Cd10SeSTe8 (Pm)

Cd10SeSTe8 was built from Cd5STe4 (R3m) by replacing 50% of the S by Se in an ordered pattern.

Structure relaxed by r2SCAN in the program VASP. Also run on that structure: the hybrid HSE06@PBE (GPAW). Relaxed separately: PBE (GPAW).

Computing times, on virtual CPUs of a shared server
Method | k-points | One run
r2SCAN (VASP) | 5×3×1 | not given
r2SCAN (GPAW) | 5×3×1 | 27 min on 8 CPUs
PBE (GPAW) | 5×3×1 | 4.5 min on 6 CPUs
mBJ (VASP) | 5×3×1 | not given
HSE06@PBE (GPAW) | 3×2×1 | 3.3 min on 6 CPUs
One run is the wall time to compute the 20-atom cell from scratch, at fixed geometry with those k-points, plus any analysis of its bands, orbitals and charges, which differs between methods.

Spin-orbit coupling is left out of the properties listed below, though the crystal holds Te. The formation energy's elemental references include the S8 molecule.

Property | Method and value
Band gap (eV) | r2SCAN gives 0.76, HSE06@PBE gives 0.98, PBE gives 0.32
Formation energy (eV/atom) | r2SCAN gives −0.583, PBE gives −0.478
Volume per atom (Å³) | r2SCAN gives 33.55, PBE gives 34.15
Harmonic-mean electron mass (m_e) | r2SCAN gives 0.101, PBE gives 0.052

In r2SCAN the gap is direct in this ordered cell; the valence edge is mainly Te p; the conduction edge is mainly Cd s and Te s. mBJ in the program VASP disagrees on the band gap, giving 1.45 eV.

At 0 K, the machine-learned potential PET-OMAD-S finds no imaginary vibration in a supercell of 80 atoms.

The crystal is monoclinic (Pm). Its primitive cell in extended XYZ format, in Å:
20
Lattice="4.5666 0 0 0 7.8963 0.0033 0 -2.6243 18.6047" pbc="T T T"
Se 0 5.267 15.77
S 2.283 1.326 15.78
Cd 0 5.272 18.423
Cd 2.283 1.325 18.338
Cd 2.283 -1.238 15.104
Cd 0 2.567 15.118
Cd 0 0.001 11.24
Cd 2.283 3.953 11.307
Cd 0 5.256 7.459
Cd 2.283 1.33 7.423
Cd 2.283 6.574 3.623
Cd 0 2.644 3.592
Te 2.283 -1.296 12.26
Te 0 2.619 12.283
Te 0 0.008 8.418
Te 2.283 3.948 8.47
Te 0 5.263 4.629
Te 2.283 1.324 4.592
Te 2.283 6.565 0.794
Te 0 2.649 0.761